La5ScP6 (C2/m)

This crystal was modelled from La5YSb6 (C2/m) by replacing Y by Sc, then replacing Sb by P.

Method
VASP relaxed the cell in r2SCAN, with PBE PAW potentials (P, Sc_sv, La), a 450 eV cutoff, Gaussian smearing of 0.1 eV. That geometry also served for the hybrid HSE06 (VASP). A copy was also relaxed with PBEsol (VASP).

Computing times, on virtual CPUs of a shared Intel Xeon server
Method | k-points | One run
r2SCAN (VASP) | 6×6×5 | 6.9 min on 16 CPUs
PBEsol (VASP) | 6×6×5 | 4 min on 8 CPUs
mBEEF (VASP) | 6×6×5 | 8 min on 6 CPUs
HSE06 (VASP) | 6×6×6 | 1.7 h on 16 CPUs
One run is the wall time to compute the 12-atom cell from scratch, at fixed geometry with those k-points, plus any analysis of its bands, orbitals and charges, which differs between methods. HSE06 (VASP) takes its exact exchange from every second k-point along each axis.

The formation energy's elemental references include orthorhombic P. HSE06 tends to make a metal's bands too wide and its moments too large, so a GGA is often nearer to measurement. The density of states is a broadened average over interpolated bands, and can be 20% or more from the value at the Fermi level itself.

Structure
The crystal is monoclinic (C2/m). Its primitive cell in fractional coordinates:
a, b, c = 7.295, 7.295, 7.292 Å; α, β, γ = 99.62°, 99.62°, 119.99°
Sc 0.5 0.5 0.5
P 0.2625 0.2625 0.7416
P 0.7375 0.7375 0.2584
P 0.8985 0.58 0.7405
P 0.1015 0.42 0.2595
P 0.42 0.1015 0.2595
P 0.58 0.8985 0.7405
La 0 0 0
La 0.6677 0.3323 0
La 0.3323 0.6677 0
La 0.8339 0.1661 0.5
La 0.1661 0.8339 0.5

Stability
At 0 K, the machine-learned potential PET-OMAD-S finds no imaginary vibration at the zone centre.

Properties
Property | r2SCAN | HSE06 | PBEsol
Formation energy (eV/atom) | −1.753 | n/a | −1.504
Volume per atom (Å³) | 26.40 | n/a | 25.25
Density of states within 0.4 eV of E_F (states/eV per atom) | 0.11 | 0.06 | 0.20

It has no band gap in r2SCAN, and the states at the Fermi level are mainly P p and La d. It has none in HSE06 either. mBEEF typically makes a semiconductor's gap 0.5 eV too narrow. mBEEF in the program VASP disagrees on the band gap, giving 0.25 eV.